Relaxed structures: Mg5Rh4Bi

In Mg5Rh4Bi, one Rh atom in 16 (14-fold site) was replaced by Fe, Ni or Pt. All runs used one cell of 40 atoms, in which the atoms and the lattice relaxed.

Mg5Rh4Bi (P4/mmm), relaxed in r2SCAN:
{"group": "P4/mmm", "cell": {"a": 3.189, "c": 16.599}, "sites": [["Bi", "1d", 0.5, 0.5, 0.5], ["Mg", "1a", 0, 0, 0], ["Mg", "2g", 0, 0, 0.1794], ["Mg", "2g", 0, 0, 0.355], ["Rh", "2h", 0.5, 0.5, 0.0897], ["Rh", "2h", 0.5, 0.5, 0.2719]]}

Mg5Rh4Bi (P4/mmm), relaxed in PBEsol:
{"group": "P4/mmm", "cell": {"a": 3.177, "c": 16.555}, "sites": [["Bi", "1d", 0.5, 0.5, 0.5], ["Mg", "1a", 0, 0, 0], ["Mg", "2g", 0, 0, 0.1793], ["Mg", "2g", 0, 0, 0.3554], ["Rh", "2h", 0.5, 0.5, 0.0898], ["Rh", "2h", 0.5, 0.5, 0.2717]]}

Fe substituting for Rh (14-fold site) in Mg5Rh4Bi (P4/mmm), 1 in 16, spin-polarized, relaxed in r2SCAN:
{"group": "I4mm", "cell": {"a": 6.402, "c": 33.109}, "sites": [["Bi", "2a", 0, 0, 0.5056], ["Bi", "2a", 0, 0, 0.9923], ["Bi", "4b", 0, 0.5, 0.4998], ["Fe", "2a", 0, 0, 0.2936], ["Mg", "8c", 0.2389, 0.2389, 0.749], ["Mg", "8c", 0.2391, 0.2391, 0.8408], ["Mg", "8c", 0.2411, 0.2411, 0.4275], ["Mg", "8c", 0.246, 0.246, 0.0726], ["Mg", "8c", 0.2474, 0.2474, 0.1603], ["Rh", "2a", 0, 0, 0.1149], ["Rh", "2a", 0, 0, 0.2116], ["Rh", "2a", 0, 0, 0.3794], ["Rh", "2a", 0, 0, 0.6129], ["Rh", "2a", 0, 0, 0.7023], ["Rh", "2a", 0, 0, 0.7953], ["Rh", "2a", 0, 0, 0.8906], ["Rh", "4b", 0, 0.5, 0.1139], ["Rh", "4b", 0, 0.5, 0.2052], ["Rh", "4b", 0, 0.5, 0.295], ["Rh", "4b", 0, 0.5, 0.3864]]}

Fe substituting for Rh (14-fold site) in Mg5Rh4Bi (P4/mmm), 1 in 16, spin-polarized, relaxed in PBEsol:
{"group": "I4mm", "cell": {"a": 6.379, "c": 32.952}, "sites": [["Bi", "2a", 0, 0, 0.5051], ["Bi", "2a", 0, 0, 0.9932], ["Bi", "4b", 0, 0.5, 0.4999], ["Fe", "2a", 0, 0, 0.293], ["Mg", "8c", 0.2397, 0.2397, 0.7494], ["Mg", "8c", 0.2409, 0.2409, 0.8404], ["Mg", "8c", 0.2416, 0.2416, 0.4277], ["Mg", "8c", 0.2461, 0.2461, 0.0723], ["Mg", "8c", 0.2475, 0.2475, 0.1604], ["Rh", "2a", 0, 0, 0.115], ["Rh", "2a", 0, 0, 0.2121], ["Rh", "2a", 0, 0, 0.3793], ["Rh", "2a", 0, 0, 0.6131], ["Rh", "2a", 0, 0, 0.7026], ["Rh", "2a", 0, 0, 0.7955], ["Rh", "2a", 0, 0, 0.89], ["Rh", "4b", 0, 0.5, 0.114], ["Rh", "4b", 0, 0.5, 0.2054], ["Rh", "4b", 0, 0.5, 0.295], ["Rh", "4b", 0, 0.5, 0.3861]]}

Ni substituting for Rh (14-fold site) in Mg5Rh4Bi (P4/mmm), 1 in 16, relaxed in r2SCAN:
{"group": "I4mm", "cell": {"a": 6.374, "c": 33.165}, "sites": [["Bi", "2a", 0, 0, 0.5029], ["Bi", "2a", 0, 0, 0.9971], ["Bi", "4b", 0, 0.5, 0.4997], ["Mg", "8c", 0.2468, 0.2468, 0.4272], ["Mg", "8c", 0.2479, 0.2479, 0.0726], ["Mg", "8c", 0.2483, 0.2483, 0.8396], ["Mg", "8c", 0.2496, 0.2496, 0.7501], ["Mg", "8c", 0.2499, 0.2499, 0.1606], ["Ni", "2a", 0, 0, 0.2947], ["Rh", "2a", 0, 0, 0.1149], ["Rh", "2a", 0, 0, 0.2067], ["Rh", "2a", 0, 0, 0.3834], ["Rh", "2a", 0, 0, 0.6136], ["Rh", "2a", 0, 0, 0.705], ["Rh", "2a", 0, 0, 0.7948], ["Rh", "2a", 0, 0, 0.8868], ["Rh", "4b", 0, 0.5, 0.1143], ["Rh", "4b", 0, 0.5, 0.2055], ["Rh", "4b", 0, 0.5, 0.2949], ["Rh", "4b", 0, 0.5, 0.3856]]}

Ni substituting for Rh (14-fold site) in Mg5Rh4Bi (P4/mmm), 1 in 16, relaxed in PBEsol:
{"group": "I4mm", "cell": {"a": 6.352, "c": 33.061}, "sites": [["Bi", "2a", 0, 0, 0.5026], ["Bi", "2a", 0, 0, 0.9973], ["Bi", "4b", 0, 0.5, 0.4998], ["Mg", "8c", 0.2467, 0.2467, 0.4274], ["Mg", "8c", 0.2478, 0.2478, 0.0724], ["Mg", "8c", 0.2483, 0.2483, 0.8395], ["Mg", "8c", 0.2499, 0.2499, 0.6606], ["Mg", "8c", 0.2499, 0.2499, 0.2501], ["Ni", "2a", 0, 0, 0.2948], ["Rh", "2a", 0, 0, 0.115], ["Rh", "2a", 0, 0, 0.2064], ["Rh", "2a", 0, 0, 0.3834], ["Rh", "2a", 0, 0, 0.6136], ["Rh", "2a", 0, 0, 0.7051], ["Rh", "2a", 0, 0, 0.7947], ["Rh", "2a", 0, 0, 0.8868], ["Rh", "4b", 0, 0.5, 0.1143], ["Rh", "4b", 0, 0.5, 0.2054], ["Rh", "4b", 0, 0.5, 0.295], ["Rh", "4b", 0, 0.5, 0.3856]]}

Pt substituting for Rh (14-fold site) in Mg5Rh4Bi (P4/mmm), 1 in 16, relaxed in r2SCAN:
{"group": "I4mm", "cell": {"a": 6.38, "c": 33.223}, "sites": [["Bi", "2a", 0, 0, 0.5027], ["Bi", "2a", 0, 0, 0.9985], ["Bi", "4b", 0, 0.5, 0.5], ["Mg", "8c", 0.2476, 0.2476, 0.4277], ["Mg", "8c", 0.2477, 0.2477, 0.84], ["Mg", "8c", 0.2482, 0.2482, 0.0725], ["Mg", "8c", 0.2486, 0.2486, 0.7496], ["Mg", "8c", 0.2497, 0.2497, 0.6602], ["Pt", "2a", 0, 0, 0.2947], ["Rh", "2a", 0, 0, 0.1146], ["Rh", "2a", 0, 0, 0.2051], ["Rh", "2a", 0, 0, 0.3851], ["Rh", "2a", 0, 0, 0.6134], ["Rh", "2a", 0, 0, 0.7046], ["Rh", "2a", 0, 0, 0.7948], ["Rh", "2a", 0, 0, 0.887], ["Rh", "4b", 0, 0.5, 0.114], ["Rh", "4b", 0, 0.5, 0.2048], ["Rh", "4b", 0, 0.5, 0.2949], ["Rh", "4b", 0, 0.5, 0.3863]]}

Pt substituting for Rh (14-fold site) in Mg5Rh4Bi (P4/mmm), 1 in 16, relaxed in PBEsol:
{"group": "I4mm", "cell": {"a": 6.357, "c": 33.12}, "sites": [["Bi", "2a", 0, 0, 0.5026], ["Bi", "2a", 0, 0, 0.9984], ["Bi", "4b", 0, 0.5, 0.5], ["Mg", "8c", 0.2475, 0.2475, 0.84], ["Mg", "8c", 0.2475, 0.2475, 0.4279], ["Mg", "8c", 0.2481, 0.2481, 0.0723], ["Mg", "8c", 0.2486, 0.2486, 0.7496], ["Mg", "8c", 0.2496, 0.2496, 0.6602], ["Pt", "2a", 0, 0, 0.2948], ["Rh", "2a", 0, 0, 0.1148], ["Rh", "2a", 0, 0, 0.2051], ["Rh", "2a", 0, 0, 0.385], ["Rh", "2a", 0, 0, 0.6133], ["Rh", "2a", 0, 0, 0.7046], ["Rh", "2a", 0, 0, 0.7947], ["Rh", "2a", 0, 0, 0.887], ["Rh", "4b", 0, 0.5, 0.1141], ["Rh", "4b", 0, 0.5, 0.2048], ["Rh", "4b", 0, 0.5, 0.2949], ["Rh", "4b", 0, 0.5, 0.3862]]}
